Relaxed structures: Fe4CoNi

Shear strain was applied to Fe4CoNi between [010] and [100]. The strain is the decrease of the right angle between them, in hundredths of a radian. Indices refer to the conventional cell of the ordered crystal (Amm2). Only the atoms relaxed in the strained cells.

Fe4CoNi (Amm2), +0.75% shear strain between [010] and [100], spin-polarized, relaxed in PBE:
{"group": "C2", "cell": {"a": 2.901, "b": 11.973, "c": 4.01, "beta": 90.43}, "sites": [["Co", "2b", 0, 0.8312, 0.5], ["Fe", "2a", 0, 0.335, 0], ["Fe", "2a", 0, 0.9997, 0], ["Fe", "2b", 0, 0.1666, 0.5], ["Fe", "2b", 0, 0.4999, 0.5], ["Ni", "2a", 0, 0.6677, 0]]}

Fe4CoNi (Amm2), +1.5% shear strain between [010] and [100], spin-polarized, relaxed in PBE:
{"group": "C2", "cell": {"a": 2.901, "b": 11.973, "c": 4.011, "beta": 90.86}, "sites": [["Co", "2b", 0, 0.8312, 0.5], ["Fe", "2a", 0, 0.335, 0], ["Fe", "2a", 0, 0.9997, 0], ["Fe", "2b", 0, 0.1665, 0.5], ["Fe", "2b", 0, 0.4999, 0.5], ["Ni", "2a", 0, 0.6677, 0]]}

Fe4CoNi (Amm2), +2.25% shear strain between [010] and [100], spin-polarized, relaxed in PBE:
{"group": "C2", "cell": {"a": 2.901, "b": 11.973, "c": 4.011, "beta": 91.29}, "sites": [["Co", "2b", 0, 0.8312, 0.5], ["Fe", "2a", 0, 0.335, 0], ["Fe", "2a", 0, 0.9997, 0], ["Fe", "2b", 0, 0.1665, 0.5], ["Fe", "2b", 0, 0.4999, 0.5], ["Ni", "2a", 0, 0.6677, 0]]}
